Computed properties of Bi2RuCoO6 (P4/mmm)

Bi2RuCoO6 was modelled from Bi2RuFeO6 (P2/m; itself made from BiFeO3 by substitution) by replacing Fe by Co.

VASP relaxed the cell in PBEsol, with PBE PAW potentials (O, Co, Ru_pv, Bi_d), a 520 eV cutoff, Gaussian smearing of 0.1 eV. That geometry also served for LDA+U (GPAW; U = 3.3 eV on Co 3d, U = 4.0 eV on Fe 3d). A copy was also relaxed with the machine-learned potential SevenNet-0.

Computing times, on virtual CPUs of a shared server
Method | k-points | One run
PBEsol (VASP) | 9×6×6 | not given
LDA+U (GPAW) | 9×6×6 | 3.2 min on 8 CPUs
r2SCAN (VASP) | 9×6×6 | not given
SevenNet-0 | n/a | under 1 s on 1 CPU
One run is the wall time to compute the 10-atom cell from scratch, at fixed geometry with those k-points, plus any analysis of its bands, orbitals and charges, which differs between methods.

A machine-learned potential finds that this structure, once disturbed, distorts and gains at least 216 meV per atom. PBEsol often misses the gap of magnetic compounds like this one. Bulk Bi2RuCoO6 was computed with parallel spins. At its relaxed geometry under PBEsol, one antiparallel start ends about 75 meV per magnetic atom higher, and no other order was tried.

The crystal is tetragonal (P4/mmm). Its primitive cell in extended XYZ format, in Å:
10
Lattice="3.719 0 0.0181 0 5.5915 0 -0.0272 0 5.5915" pbc="T T T"
O -0.014 0 2.796
O 1.839 1.402 4.207
O 1.839 4.189 4.207
O 0 2.796 0
O 1.853 4.189 1.402
O 1.853 1.402 1.402
Co 1.86 2.796 0.009
Ru 1.846 0 2.805
Bi 0 0 0
Bi -0.014 2.796 2.796

Property | Method and value
Formation energy (eV/atom) | PBEsol gives −0.905
Spin moment per atom (μB) | PBEsol gives 0.29, LDA+U gives 0.41
Volume per atom (Å³) | PBEsol gives 11.63, SevenNet-0 gives 12.25
Bulk modulus (GPa) | SevenNet-0 gives 174

It has no band gap in PBEsol, and the states at the Fermi level are mainly Co d and Ru d.

At 0 K, SevenNet-0 finds it unstable, with imaginary vibration at the zone centre (down to 280i cm⁻¹).